Relaxed structures from a DFT study of Mo on Ge's site in GeSe (Pnma)

They can include metastable forms and reference structures, such as a clean host or a free molecule. Learned potentials proposed many of the starting structures, and made any amorphous part.

A periodic cell (Ge23MoSe24, charge -2), relaxed in HSE06:
48
Lattice="0 -3.7969 -9.0978 0 -11.3908 0 -10.9665 0 -4.5489" pbc="T T T"
Ge -9.789 -10.448 -13.04
Ge -9.837 -6.599 -13.03
Mo -10.435 -14.236 -12.705
Se -9.304 -8.532 -11.417
Se -9.514 -12.281 -11.336
Se -9.48 -4.798 -11.323
Ge -6.978 -12.335 -11.067
Ge -6.943 -4.689 -11.104
Ge -6.805 -8.508 -10.951
Ge -0.997 -12.814 -9.484
Se -7.064 -2.837 -9.357
Se -7.084 -10.452 -9.302
Se -7.045 -6.569 -9.308
Se -3.631 -8.556 -9.022
Se -3.361 -4.689 -8.983
Se -3.403 -12.422 -8.941
Ge -9.548 -10.421 -8.766
Ge -9.513 -6.612 -8.804
Ge -9.503 -2.858 -8.795
Ge -3.959 -10.491 -7.356
Ge -3.925 -6.627 -7.368
Ge -3.885 -2.886 -7.287
Se -9.289 -12.375 -7.132
Se -9.317 -8.503 -7.079
Se -9.269 -4.739 -7.073
Se -1.577 -10.414 -6.628
Se -1.571 -6.643 -6.588
Se -1.453 -2.882 -6.504
Ge -6.898 -4.722 -6.26
Ge -7.014 -12.176 -6.15
Ge -7.035 -8.68 -6.15
Ge -1.33 -12.291 -4.89
Ge -1.395 -8.536 -4.894
Ge -1.349 -4.815 -4.69
Se -7.34 -6.643 -4.615
Se -7.381 -2.812 -4.628
Se -3.836 -12.386 -4.55
Se -7.991 -10.447 -4.539
Se -3.901 -8.552 -4.539
Se -3.864 -4.763 -4.504
Ge -4.166 -10.478 -2.844
Ge -4.101 -6.679 -2.794
Ge -4.032 -2.873 -2.776
Se -1.694 -10.417 -2.398
Se -1.65 -6.712 -2.258
Se -1.58 -2.832 -2.311
Ge -1.229 -4.76 -0.729
Ge -0.955 -0.445 -0.423

A periodic cell (Ge23MoSe24, charge -3, net moment 1 μB), relaxed in HSE06:
48
Lattice="0 -3.7969 -9.0978 0 -11.3908 0 -10.9665 0 -4.5489" pbc="T T T"
Ge -9.817 -10.416 -13.029
Ge -9.875 -6.574 -12.974
Mo -10.395 -14.325 -12.623
Se -9.493 -12.276 -11.354
Se -9.284 -8.549 -11.377
Se -9.372 -4.862 -11.221
Ge -6.96 -12.354 -11.071
Ge -6.851 -4.751 -11.026
Ge -6.779 -8.534 -10.914
Se -7.071 -10.483 -9.287
Se -7.056 -2.846 -9.345
Se -7.003 -6.629 -9.221
Se -3.311 -12.409 -8.958
Se -3.667 -8.549 -9.023
Se -3.35 -4.655 -9.01
Ge -9.548 -10.444 -8.789
Ge -9.501 -6.627 -8.844
Ge -9.512 -2.859 -8.81
Ge -3.95 -10.54 -7.387
Ge -3.894 -6.586 -7.382
Ge -3.877 -2.84 -7.327
Se -9.293 -12.385 -7.138
Se -9.332 -8.54 -7.076
Se -9.316 -4.753 -7.092
Se -1.573 -10.404 -6.607
Se -1.555 -6.633 -6.579
Se -1.459 -2.893 -6.486
Ge -6.94 -4.734 -6.285
Ge -7.014 -12.199 -6.142
Ge -7.059 -8.725 -6.137
Ge -1.338 -12.298 -4.875
Ge -1.425 -8.522 -4.87
Se -3.854 -12.358 -4.558
Se -3.941 -8.553 -4.568
Se -7.366 -6.658 -4.642
Ge -1.412 -4.804 -4.623
Se -3.936 -4.73 -4.597
Se -7.408 -2.832 -4.636
Se -7.97 -10.504 -4.489
Ge -4.206 -6.643 -2.887
Ge -4.105 -10.452 -2.812
Ge -4.09 -2.872 -2.839
Se -1.645 -10.355 -2.425
Se -1.78 -6.666 -2.365
Se -1.65 -2.837 -2.358
Ge -1.307 -4.778 -0.796
Ge -0.937 -0.315 -0.422
Ge -0.746 -8.887 -0.323

A periodic cell (Ge23MoSe24, charge -4), relaxed in HSE06:
48
Lattice="0 -3.7969 -9.0978 0 -11.3908 0 -10.9665 0 -4.5489" pbc="T T T"
Se -9.396 -12.595 -11.817
Se -9.509 -4.518 -11.469
Se -9.54 -8.665 -11.434
Ge -7.11 -8.536 -11.061
Ge -6.967 -12.426 -11.022
Ge -7.047 -4.692 -10.851
Se -7.135 -10.479 -9.369
Se -3.859 -8.564 -9.168
Se -7.251 -6.649 -9.234
Se -7.259 -2.788 -9.145
Se -3.664 -12.411 -8.996
Se -3.524 -4.64 -9.03
Ge -9.531 -10.454 -8.676
Ge -9.653 -6.715 -8.482
Ge -9.66 -2.689 -8.344
Ge -4.218 -10.517 -7.527
Ge -4.139 -6.58 -7.503
Ge -4.277 -2.856 -7.418
Se -8.862 -12.091 -6.812
Se -9.092 -8.749 -6.839
Se -9.33 -4.743 -6.842
Se -1.837 -10.453 -6.669
Se -1.819 -6.648 -6.694
Se -1.91 -2.853 -6.487
Ge -6.807 -4.662 -6.194
Ge -6.371 -8.528 -6.06
Ge -6.09 -12.338 -6.028
Ge -1.537 -8.51 -5.052
Ge -1.509 -12.323 -4.959
Mo -9.509 -10.724 -4.605
Se -6.997 -10.46 -4.561
Se -7.201 -6.608 -4.57
Ge -1.608 -4.713 -4.641
Se -4.117 -4.831 -4.542
Se -7.101 -2.768 -4.533
Se -4.004 -8.605 -4.418
Ge -9.726 -2.084 -4.383
Se -3.966 -12.339 -4.325
Ge -9.733 -6.681 -4.06
Ge -4.299 -2.998 -2.763
Ge -4.228 -6.685 -2.74
Ge -4.157 -10.459 -2.548
Se -1.815 -2.979 -2.496
Se -1.66 -10.382 -2.449
Se -1.788 -6.681 -2.342
Ge -1.405 -4.773 -0.773
Ge -0.795 -0.519 -0.638
Ge -0.602 -9.276 -0.305

A periodic cell (Ge23MoSe24, charge -2, net moment 2 μB), relaxed in HSE06:
48
Lattice="0 -3.7969 -9.0978 0 -11.3908 0 -10.9665 0 -4.5489" pbc="T T T"
Ge -9.771 -10.444 -13.042
Ge -9.795 -6.649 -13.005
Mo -10.436 -14.333 -12.608
Se -9.274 -8.575 -11.39
Se -9.494 -12.295 -11.341
Se -9.374 -4.889 -11.262
Ge -6.971 -12.368 -11.038
Ge -6.871 -4.751 -10.997
Ge -6.773 -8.543 -10.897
Se -7.084 -10.487 -9.269
Se -7.08 -2.854 -9.314
Se -7.017 -6.642 -9.199
Se -3.354 -12.394 -9.044
Se -3.657 -8.532 -9.034
Se -3.411 -4.653 -9.015
Ge -9.499 -6.656 -8.781
Ge -9.534 -2.884 -8.773
Ge -9.554 -10.463 -8.745
Ge -3.973 -10.526 -7.438
Ge -3.918 -6.59 -7.372
Ge -3.939 -2.799 -7.392
Se -9.306 -12.403 -7.102
Se -9.294 -4.765 -7.055
Se -9.326 -8.556 -7.036
Se -1.592 -10.399 -6.656
Se -1.563 -6.607 -6.579
Se -1.527 -2.855 -6.513
Ge -6.902 -4.747 -6.28
Ge -7.012 -12.201 -6.136
Ge -7.035 -8.729 -6.112
Ge -1.326 -12.275 -4.925
Ge -1.426 -8.515 -4.933
Se -3.934 -8.55 -4.554
Se -7.316 -6.663 -4.619
Ge -1.409 -4.809 -4.605
Se -3.928 -4.7 -4.571
Se -7.345 -2.847 -4.623
Se -3.832 -12.33 -4.523
Se -7.964 -10.501 -4.479
Ge -4.193 -6.625 -2.878
Ge -4.103 -10.425 -2.814
Ge -4.067 -2.844 -2.804
Se -1.598 -10.381 -2.422
Se -1.745 -6.608 -2.419
Se -1.616 -2.803 -2.315
Ge -1.276 -4.755 -0.775
Ge -0.814 -8.881 -0.477
Ge -0.993 -0.334 -0.435

A periodic cell (Ge23MoSe24, charge +4), relaxed in HSE06:
48
Lattice="0 -3.7969 -9.0978 0 -11.3908 0 -10.9665 0 -4.5489" pbc="T T T"
Mo -10.221 -14.257 -13.312
Se -9.591 -12.321 -11.862
Se -9.564 -4.742 -11.847
Se -9.32 -8.554 -11.582
Ge -7.182 -12.406 -10.865
Ge -6.938 -8.51 -10.752
Ge -7.191 -4.628 -10.755
Ge -1.272 -8.666 -9.281
Se -7.471 -10.481 -9.205
Se -7.769 -2.773 -9.194
Se -7.455 -6.562 -9.144
Se -3.643 -4.751 -8.964
Se -3.692 -12.471 -8.897
Se -3.76 -8.605 -8.927
Ge -9.862 -10.37 -8.437
Ge -9.882 -6.583 -8.313
Ge -10.242 -2.776 -8.101
Ge -4.061 -10.526 -7.246
Ge -3.987 -6.685 -7.249
Ge -3.917 -2.952 -7.223
Se -1.541 -10.437 -6.858
Se -1.474 -6.679 -6.875
Se -1.287 -2.856 -6.945
Se -9.288 -4.711 -6.727
Se -9.498 -12.114 -6.551
Se -9.474 -8.585 -6.609
Ge -6.718 -4.62 -6.281
Ge -6.95 -12.185 -6.198
Ge -6.904 -8.559 -6.208
Ge -0.713 -4.818 -5.372
Ge -0.882 -12.291 -5.293
Ge -1.177 -8.554 -5.171
Se -3.374 -12.497 -4.668
Se -3.655 -8.542 -4.623
Se -7.026 -6.556 -4.62
Se -7.095 -2.766 -4.552
Se -7.587 -10.369 -4.527
Se -3.109 -4.772 -4.376
Ge -9.501 -6.479 -4.312
Ge -9.551 -3.02 -4.254
Ge -4.19 -10.572 -3.151
Ge -3.917 -6.666 -2.861
Ge -3.822 -2.867 -2.89
Se -1.804 -10.453 -2.396
Se -1.5 -6.757 -1.973
Se -1.447 -2.805 -1.866
Ge -1.36 -8.807 -0.593
Ge -1.359 -0.678 -0.592

A periodic cell (Ge23MoSe24, charge +3, net moment 1 μB), relaxed in HSE06:
48
Lattice="0 -3.7969 -9.0978 0 -11.3908 0 -10.9665 0 -4.5489" pbc="T T T"
Mo -10.249 -14.321 -13.154
Se -9.529 -12.357 -11.655
Se -9.507 -4.802 -11.612
Se -9.301 -8.573 -11.515
Ge -7.091 -12.399 -10.862
Ge -6.881 -8.515 -10.814
Ge -7.08 -4.587 -10.793
Ge -1.312 -8.601 -9.382
Se -7.344 -10.47 -9.212
Se -7.271 -6.554 -9.186
Se -7.586 -2.756 -9.115
Se -3.799 -8.581 -8.95
Se -3.656 -4.743 -8.972
Se -3.688 -12.429 -8.94
Ge -9.758 -10.386 -8.53
Ge -9.696 -6.583 -8.503
Ge -10.029 -2.816 -8.24
Ge -4.074 -10.513 -7.274
Ge -4.018 -6.676 -7.263
Ge -3.946 -2.912 -7.262
Se -9.404 -8.507 -6.861
Se -1.354 -2.863 -6.875
Se -1.552 -10.435 -6.837
Se -1.506 -6.683 -6.844
Se -9.315 -4.75 -6.787
Se -9.473 -12.164 -6.664
Ge -6.782 -4.663 -6.282
Ge -6.947 -12.209 -6.17
Ge -6.917 -8.577 -6.203
Ge -0.818 -4.813 -5.279
Ge -0.98 -12.28 -5.216
Ge -1.196 -8.556 -5.141
Se -3.495 -12.464 -4.635
Se -3.682 -8.553 -4.603
Se -7.112 -6.596 -4.621
Se -7.147 -2.797 -4.566
Se -7.656 -10.389 -4.542
Se -3.287 -4.764 -4.419
Ge -9.599 -6.583 -4.191
Ge -9.618 -2.989 -4.157
Ge -4.166 -10.545 -3.061
Ge -3.994 -6.669 -2.875
Ge -3.922 -2.873 -2.884
Se -1.749 -10.426 -2.348
Se -1.565 -6.699 -2.048
Se -1.495 -2.793 -1.972
Ge -1.318 -8.685 -0.581
Ge -1.353 -0.738 -0.602

A periodic cell (Ge23MoSe24, charge -4), relaxed in HSE06:
48
Lattice="0 -3.7969 -9.0978 0 -11.3908 0 -10.9665 0 -4.5489" pbc="T T T"
Ge -10.448 -10.248 -12.897
Ge -9.759 -6.566 -12.855
Mo -10.393 -14.405 -12.62
Se -9.551 -12.28 -11.362
Se -9.134 -8.435 -11.159
Se -9.236 -4.805 -11.182
Ge -7.018 -12.273 -11.124
Ge -6.718 -4.718 -10.887
Ge -6.687 -8.447 -10.728
Se -7.01 -2.751 -9.317
Se -7.046 -10.48 -9.216
Ge -0.531 -12.53 -9.05
Se -3.127 -12.431 -8.998
Se -3.651 -8.618 -9.031
Se -6.93 -6.529 -9.029
Se -3.319 -4.725 -9.048
Ge -9.481 -6.585 -8.906
Ge -9.544 -10.403 -8.838
Ge -9.486 -2.797 -8.838
Ge -3.881 -10.622 -7.428
Ge -3.877 -6.633 -7.392
Ge -3.824 -2.889 -7.379
Se -9.348 -12.347 -7.144
Se -9.451 -8.513 -7.139
Se -9.373 -4.647 -7.086
Se -1.527 -6.697 -6.611
Se -1.532 -10.458 -6.543
Se -1.458 -2.993 -6.479
Ge -7.071 -12.147 -6.154
Ge -7.043 -4.772 -6.235
Ge -7.212 -8.6 -6.123
Ge -1.415 -8.529 -4.865
Se -3.931 -12.422 -4.689
Ge -1.373 -12.43 -4.728
Se -7.765 -6.612 -4.657
Se -3.972 -4.819 -4.658
Se -3.936 -8.621 -4.63
Ge -1.43 -4.865 -4.638
Se -7.353 -2.778 -4.602
Se -7.991 -10.457 -4.5
Ge -4.204 -2.918 -2.958
Ge -4.149 -10.554 -2.886
Ge -4.245 -6.725 -2.936
Se -1.72 -10.457 -2.515
Se -1.738 -2.868 -2.493
Se -1.825 -6.738 -2.374
Ge -1.329 -4.798 -0.902
Ge -0.896 -0.262 -0.503

A periodic cell (Ge23MoSe24, charge +2, net moment 2 μB), relaxed in DD-RSH-CAM:
48
Lattice="0 -3.7969 -9.0978 0 -11.3908 0 -10.9665 0 -4.5489" pbc="T T T"
Ge -9.718 -10.392 -13.1
Ge -9.736 -6.662 -13.097
Mo -10.368 -14.216 -12.816
Se -9.461 -12.287 -11.404
Se -9.289 -8.522 -11.419
Se -9.457 -4.763 -11.395
Ge -6.938 -12.285 -10.986
Ge -6.927 -4.627 -10.996
Ge -6.785 -8.461 -10.913
Ge -1.264 -8.557 -9.467
Se -7.115 -10.397 -9.256
Se -7.039 -6.53 -9.257
Se -7.104 -2.778 -9.271
Se -3.668 -12.418 -8.985
Se -3.755 -8.585 -9.003
Se -3.616 -4.762 -9.035
Ge -9.575 -10.398 -8.698
Ge -9.509 -6.583 -8.681
Ge -9.545 -2.853 -8.668
Ge -4.109 -6.678 -7.358
Ge -4.067 -2.926 -7.364
Ge -4.126 -10.497 -7.326
Se -9.32 -12.323 -7.031
Se -9.335 -8.482 -7.011
Se -9.225 -4.711 -6.98
Se -1.629 -6.674 -6.751
Se -1.636 -10.451 -6.748
Se -1.538 -2.869 -6.707
Ge -6.952 -12.206 -6.165
Ge -6.964 -8.618 -6.159
Ge -6.794 -4.704 -6.225
Ge -1.271 -8.56 -5.064
Ge -1.118 -4.841 -5.052
Ge -1.22 -12.279 -5.04
Se -7.826 -10.431 -4.57
Se -7.255 -6.62 -4.588
Se -7.273 -2.795 -4.578
Se -3.72 -12.448 -4.545
Se -3.768 -8.571 -4.526
Se -3.6 -4.803 -4.37
Ge -4.186 -10.528 -2.924
Ge -4.071 -6.737 -2.766
Ge -4.014 -2.892 -2.747
Se -1.717 -10.459 -2.328
Se -1.587 -6.709 -2.056
Se -1.529 -2.825 -2.083
Ge -1.282 -8.696 -0.577
Ge -1.223 -0.824 -0.605

A periodic cell (Ge23MoSe24, charge +1, net moment 3 μB), relaxed in DD-RSH-CAM:
48
Lattice="0 -3.7969 -9.0978 0 -11.3908 0 -10.9665 0 -4.5489" pbc="T T T"
Mo -10.352 -14.215 -12.81
Se -9.467 -12.275 -11.422
Se -9.283 -8.531 -11.444
Se -9.468 -4.779 -11.411
Ge -6.944 -12.336 -10.967
Ge -6.931 -4.64 -10.99
Ge -6.783 -8.506 -10.896
Ge -1.269 -8.555 -9.464
Se -7.055 -6.56 -9.251
Se -7.146 -10.443 -9.248
Se -7.17 -2.808 -9.25
Se -3.65 -12.417 -8.995
Se -3.766 -8.573 -9.02
Se -3.599 -4.74 -9.024
Ge -9.593 -10.401 -8.658
Ge -9.518 -6.609 -8.693
Ge -9.61 -2.87 -8.642
Ge -4.112 -6.664 -7.358
Ge -4.059 -2.901 -7.354
Ge -4.116 -10.488 -7.336
Se -9.327 -12.351 -7.012
Se -9.328 -8.49 -6.975
Se -9.239 -4.748 -6.962
Se -1.644 -6.665 -6.759
Se -1.64 -10.424 -6.748
Se -1.54 -2.859 -6.714
Ge -6.814 -4.7 -6.252
Ge -6.967 -12.195 -6.167
Ge -6.953 -8.63 -6.162
Ge -1.21 -12.264 -5.055
Ge -1.318 -8.54 -5.047
Ge -1.144 -4.839 -5.047
Se -3.717 -12.422 -4.551
Se -7.832 -10.43 -4.56
Se -7.184 -6.626 -4.587
Se -7.233 -2.795 -4.582
Se -3.809 -8.563 -4.524
Se -3.621 -4.769 -4.374
Ge -9.643 -6.595 -4.047
Ge -9.688 -2.875 -4.028
Ge -4.167 -10.514 -2.9
Ge -4.077 -6.709 -2.76
Ge -4.013 -2.847 -2.746
Se -1.679 -10.446 -2.34
Se -1.568 -6.694 -2.072
Se -1.506 -2.83 -2.09
Ge -1.26 -8.687 -0.59
Ge -1.212 -0.821 -0.614

A periodic cell (Ge23MoSe24, net moment 2 μB), relaxed in DD-RSH-CAM:
48
Lattice="0 -3.7969 -9.0978 0 -11.3908 0 -10.9665 0 -4.5489" pbc="T T T"
Ge -9.713 -10.43 -13.055
Ge -9.745 -6.625 -13.038
Mo -10.443 -14.225 -12.801
Se -9.476 -12.309 -11.386
Se -9.284 -8.529 -11.402
Se -9.45 -4.75 -11.372
Ge -6.955 -12.336 -10.983
Ge -6.926 -4.647 -11.005
Ge -6.783 -8.487 -10.904
Se -7.103 -10.435 -9.254
Se -7.124 -2.814 -9.252
Se -7.058 -6.551 -9.247
Se -3.557 -12.423 -9.022
Se -3.676 -8.573 -9.036
Se -3.543 -4.738 -9.043
Ge -9.564 -10.404 -8.711
Ge -9.532 -6.595 -8.721
Ge -9.572 -2.858 -8.684
Ge -4.059 -10.496 -7.378
Ge -4.049 -6.668 -7.38
Ge -4.061 -2.897 -7.388
Se -9.326 -12.345 -7.047
Se -9.319 -8.496 -7.027
Se -9.262 -4.733 -6.978
Se -1.614 -10.429 -6.717
Se -1.612 -6.656 -6.704
Se -1.579 -2.889 -6.676
Ge -6.857 -4.701 -6.23
Ge -6.992 -12.175 -6.149
Ge -6.986 -8.636 -6.146
Ge -1.265 -12.295 -5.022
Ge -1.343 -8.548 -4.998
Ge -1.228 -4.829 -4.95
Se -3.774 -12.428 -4.553
Se -7.905 -10.425 -4.555
Se -7.26 -6.625 -4.578
Se -7.3 -2.794 -4.58
Se -3.842 -8.544 -4.529
Se -3.706 -4.775 -4.389
Ge -4.153 -10.503 -2.899
Ge -4.062 -6.712 -2.738
Ge -3.997 -2.853 -2.726
Se -1.645 -10.454 -2.417
Se -1.555 -6.728 -2.132
Se -1.487 -2.786 -2.131
Ge -1.152 -8.807 -0.579
Ge -1.139 -0.716 -0.579
Ge -1.189 -4.763 -0.503

A periodic cell (Ge23MoSe24, charge -1, net moment 1 μB), relaxed in DD-RSH-CAM:
48
Lattice="0 -3.7969 -9.0978 0 -11.3908 0 -10.9665 0 -4.5489" pbc="T T T"
Ge -9.754 -10.432 -13.068
Ge -9.766 -6.619 -13.042
Mo -10.474 -14.233 -12.721
Se -9.53 -12.288 -11.364
Se -9.287 -8.534 -11.42
Se -9.459 -4.782 -11.346
Ge -6.933 -4.663 -11.061
Ge -6.997 -12.331 -11.031
Ge -6.783 -8.5 -10.921
Se -7.096 -10.448 -9.271
Se -7.039 -6.559 -9.275
Se -7.101 -2.82 -9.309
Se -3.448 -12.429 -9.002
Se -3.649 -8.552 -9.035
Se -3.448 -4.703 -9.007
Ge -9.511 -6.603 -8.767
Ge -9.556 -10.401 -8.717
Ge -9.547 -2.865 -8.743
Ge -4.01 -10.494 -7.395
Ge -3.991 -6.637 -7.375
Ge -3.979 -2.881 -7.352
Se -9.309 -12.366 -7.082
Se -9.305 -8.491 -7.042
Se -9.256 -4.737 -7.025
Se -1.601 -10.415 -6.683
Se -1.597 -6.637 -6.616
Se -1.524 -2.912 -6.562
Ge -6.856 -4.725 -6.248
Ge -7.001 -12.164 -6.136
Ge -7.001 -8.667 -6.135
Ge -1.299 -12.29 -4.969
Ge -1.377 -8.538 -4.949
Ge -1.317 -4.842 -4.751
Se -3.817 -12.404 -4.564
Se -7.291 -6.639 -4.585
Se -7.313 -2.81 -4.602
Se -7.959 -10.44 -4.517
Se -3.886 -8.548 -4.525
Se -3.819 -4.754 -4.441
Ge -4.175 -10.5 -2.883
Ge -4.08 -6.687 -2.75
Ge -4.017 -2.843 -2.741
Se -1.66 -10.443 -2.441
Se -1.604 -6.697 -2.222
Se -1.525 -2.784 -2.22
Ge -1.196 -4.756 -0.642
Ge -1.034 -0.565 -0.562
Ge -1.045 -9.006 -0.481

A periodic cell (Ge23MoSe24, charge -2), relaxed in DD-RSH-CAM:
48
Lattice="0 -3.7969 -9.0978 0 -11.3908 0 -10.9665 0 -4.5489" pbc="T T T"
Ge -9.799 -10.448 -13.037
Ge -9.85 -6.598 -13.028
Mo -10.427 -14.235 -12.7
Se -9.301 -8.532 -11.414
Se -9.515 -12.287 -11.334
Se -9.477 -4.791 -11.323
Ge -6.967 -12.335 -11.068
Ge -6.931 -4.688 -11.107
Ge -6.792 -8.507 -10.949
Ge -0.999 -12.805 -9.492
Se -7.058 -2.837 -9.354
Se -7.079 -10.453 -9.297
Se -7.04 -6.567 -9.303
Se -3.63 -8.557 -9.027
Se -3.366 -4.691 -8.986
Se -3.409 -12.42 -8.941
Ge -9.552 -10.424 -8.77
Ge -9.519 -6.61 -8.808
Ge -9.506 -2.859 -8.797
Ge -3.97 -10.489 -7.353
Ge -3.936 -6.629 -7.368
Ge -3.894 -2.887 -7.284
Se -9.288 -12.376 -7.129
Se -9.316 -8.504 -7.077
Se -9.269 -4.739 -7.07
Se -1.577 -10.413 -6.631
Se -1.573 -6.641 -6.59
Se -1.452 -2.883 -6.51
Ge -6.888 -4.722 -6.259
Ge -7.005 -12.175 -6.149
Ge -7.028 -8.678 -6.147
Ge -1.324 -12.293 -4.891
Ge -1.388 -8.535 -4.891
Ge -1.343 -4.812 -4.689
Se -3.84 -12.386 -4.558
Se -7.341 -6.641 -4.608
Se -7.385 -2.813 -4.624
Se -7.99 -10.447 -4.531
Se -3.905 -8.554 -4.545
Se -3.866 -4.764 -4.506
Ge -4.178 -10.48 -2.842
Ge -4.114 -6.683 -2.794
Ge -4.043 -2.872 -2.776
Se -1.693 -10.416 -2.403
Se -1.651 -6.713 -2.258
Se -1.577 -2.83 -2.316
Ge -1.217 -4.759 -0.726
Ge -0.955 -0.456 -0.433

A periodic cell (Ge23MoSe24, charge -3, net moment 1 μB), relaxed in DD-RSH-CAM:
48
Lattice="0 -3.7969 -9.0978 0 -11.3908 0 -10.9665 0 -4.5489" pbc="T T T"
Ge -9.834 -10.408 -13.036
Ge -9.888 -6.577 -12.973
Mo -10.383 -14.328 -12.611
Se -9.495 -12.274 -11.359
Se -9.278 -8.55 -11.372
Se -9.369 -4.861 -11.218
Ge -6.951 -12.352 -11.073
Ge -6.839 -4.751 -11.026
Ge -6.763 -8.531 -10.909
Se -7.065 -10.484 -9.282
Se -7.051 -2.843 -9.341
Se -6.996 -6.627 -9.212
Se -3.307 -12.408 -8.962
Se -3.668 -8.548 -9.029
Se -3.352 -4.656 -9.014
Ge -9.553 -10.445 -8.796
Ge -9.506 -6.624 -8.849
Ge -9.516 -2.861 -8.809
Ge -3.958 -10.538 -7.387
Ge -3.903 -6.588 -7.381
Ge -3.883 -2.842 -7.324
Se -9.294 -12.384 -7.134
Se -9.333 -8.542 -7.073
Se -9.317 -4.754 -7.085
Se -1.571 -10.401 -6.609
Se -1.555 -6.632 -6.58
Se -1.456 -2.898 -6.489
Ge -6.93 -4.736 -6.285
Ge -7.007 -12.198 -6.14
Ge -7.054 -8.725 -6.131
Ge -1.331 -12.299 -4.876
Ge -1.42 -8.521 -4.863
Se -3.858 -12.357 -4.565
Se -3.949 -8.553 -4.577
Se -7.369 -6.657 -4.636
Ge -1.408 -4.805 -4.618
Se -3.938 -4.731 -4.6
Se -7.41 -2.834 -4.632
Se -7.964 -10.507 -4.476
Ge -4.223 -6.648 -2.891
Ge -4.116 -10.45 -2.812
Ge -4.101 -2.873 -2.84
Se -1.642 -10.351 -2.431
Se -1.784 -6.669 -2.366
Se -1.647 -2.833 -2.364
Ge -1.298 -4.777 -0.794
Ge -0.935 -0.329 -0.433
Ge -0.752 -8.88 -0.33

A periodic cell (Ge23MoSe24, charge -4), relaxed in DD-RSH-CAM:
48
Lattice="0 -3.7969 -9.0978 0 -11.3908 0 -10.9665 0 -4.5489" pbc="T T T"
Se -9.4 -12.602 -11.819
Se -9.503 -4.52 -11.48
Se -9.546 -8.66 -11.428
Ge -7.106 -8.534 -11.061
Ge -6.96 -12.423 -11.027
Ge -7.037 -4.695 -10.851
Se -7.134 -10.478 -9.365
Se -3.858 -8.563 -9.175
Se -7.246 -6.649 -9.228
Se -7.257 -2.787 -9.145
Se -3.655 -12.412 -9.003
Se -3.522 -4.643 -9.04
Ge -9.539 -10.458 -8.679
Ge -9.662 -6.715 -8.486
Ge -9.669 -2.692 -8.345
Ge -4.226 -10.517 -7.53
Ge -4.145 -6.582 -7.503
Ge -4.283 -2.858 -7.421
Se -8.865 -12.092 -6.8
Se -9.103 -8.753 -6.836
Se -9.335 -4.746 -6.837
Se -1.835 -10.454 -6.671
Se -1.817 -6.646 -6.697
Se -1.909 -2.854 -6.491
Ge -6.798 -4.663 -6.197
Ge -6.359 -8.525 -6.058
Ge -6.08 -12.335 -6.025
Ge -1.525 -8.511 -5.051
Ge -1.496 -12.323 -4.956
Mo -9.507 -10.719 -4.601
Se -7.006 -10.459 -4.559
Se -7.207 -6.608 -4.568
Ge -1.599 -4.715 -4.636
Se -4.116 -4.83 -4.547
Se -7.092 -2.773 -4.525
Se -4.003 -8.605 -4.421
Ge -9.731 -2.101 -4.387
Se -3.962 -12.34 -4.324
Ge -9.748 -6.68 -4.059
Ge -4.309 -3.001 -2.76
Ge -4.238 -6.684 -2.739
Ge -4.172 -10.462 -2.544
Se -1.662 -10.38 -2.454
Se -1.81 -2.97 -2.494
Se -1.784 -6.681 -2.344
Ge -1.392 -4.769 -0.769
Ge -0.803 -0.517 -0.637
Ge -0.607 -9.254 -0.308

A periodic cell (Ge23MoSe24, charge -2, net moment 2 μB), relaxed in DD-RSH-CAM:
48
Lattice="0 -3.7969 -9.0978 0 -11.3908 0 -10.9665 0 -4.5489" pbc="T T T"
Ge -9.787 -10.439 -13.048
Ge -9.805 -6.65 -13.003
Mo -10.424 -14.336 -12.597
Se -9.269 -8.575 -11.386
Se -9.494 -12.295 -11.342
Se -9.367 -4.889 -11.256
Ge -6.961 -12.365 -11.04
Ge -6.856 -4.751 -10.996
Ge -6.758 -8.54 -10.892
Se -7.079 -10.487 -9.263
Se -7.075 -2.851 -9.311
Se -7.011 -6.641 -9.189
Se -3.357 -12.392 -9.052
Se -3.657 -8.531 -9.037
Se -3.418 -4.656 -9.02
Ge -9.504 -6.654 -8.784
Ge -9.538 -2.885 -8.773
Ge -9.56 -10.463 -8.747
Ge -3.983 -10.527 -7.439
Ge -3.929 -6.591 -7.37
Ge -3.949 -2.8 -7.395
Se -9.306 -12.403 -7.097
Se -9.294 -4.766 -7.051
Se -9.324 -8.559 -7.032
Se -1.592 -10.398 -6.659
Se -1.565 -6.603 -6.581
Se -1.527 -2.861 -6.515
Ge -6.89 -4.748 -6.281
Ge -7.003 -12.201 -6.134
Ge -7.025 -8.727 -6.108
Ge -1.32 -12.277 -4.926
Ge -1.424 -8.513 -4.93
Se -3.944 -8.549 -4.562
Se -7.317 -6.661 -4.614
Ge -1.404 -4.808 -4.6
Se -3.93 -4.701 -4.575
Se -7.345 -2.849 -4.62
Se -3.837 -12.33 -4.529
Se -7.956 -10.502 -4.467
Ge -4.209 -6.627 -2.881
Ge -4.116 -10.423 -2.815
Ge -4.079 -2.844 -2.806
Se -1.597 -10.377 -2.43
Se -1.749 -6.611 -2.419
Se -1.615 -2.8 -2.319
Ge -1.265 -4.755 -0.773
Ge -0.814 -8.877 -0.485
Ge -0.995 -0.346 -0.45
